ZrTi2S3Se3 (Cm)

This crystal was modelled from HfSSe (Cm; itself made from HfS2 by substitution) by replacing 33.3% of the Hf by Zr in an ordered pattern, then replacing Hf by Ti.

Method
r2SCAN+D3(BJ): meta-GGA DFT (VASP), gave the structure
HSE06+D3(BJ): hybrid DFT (VASP), at the r2SCAN+D3(BJ) geometry
rev-vdW-DF2: plane-wave DFT (VASP), relaxed for itself

Computing times, on virtual CPUs of a shared Intel Xeon server
Method | k-points | One run
r2SCAN+D3(BJ) (VASP) | 9×9×4 | not given
r2SCAN+D3(BJ) (GPAW) | 9×9×4 | 8.8 min on 8 CPUs
rev-vdW-DF2 (VASP) | 9×9×4 | not given
HSE06+D3(BJ) (VASP) | 5×5×2 | not given
One run is the wall time to compute the 9-atom cell from scratch, at fixed geometry with those k-points, plus any analysis of its bands, orbitals and charges, which differs between methods.

The formation energy's elemental references include the S8 molecule. The density of states is a broadened average over interpolated bands, and can be 20% or more from the value at the Fermi level itself.

Structure
The crystal is monoclinic (Cm). Its primitive cell in POSCAR format:
ZrTi2S3Se3
1.0
0 -3.5617 0
-6.6737 1.7809 0.0416
2.4586 0 -8.2765
S Se Zr Ti
3 3 1 2
Direct
0.1451 0.2903 0.5192
0.8042 0.6084 0.844
0.1939 0.3879 0.1575
0.5294 0.0587 0.7912
0.4693 0.9387 0.21
0.863 0.7261 0.474
0 0 0.0005
0.3254 0.6507 0.666
0.6697 0.3393 0.3376

Properties
Band gap (eV): r2SCAN+D3(BJ) gives 0.03, HSE06+D3(BJ) gives 0.43, rev-vdW-DF2 gives 0.00
Formation energy (eV/atom): r2SCAN+D3(BJ) gives −1.510, rev-vdW-DF2 gives −1.365
Volume per atom (Å³): r2SCAN+D3(BJ) gives 21.82, rev-vdW-DF2 gives 21.49
Density of states at E_F (states/eV per atom): rev-vdW-DF2 gives 0.21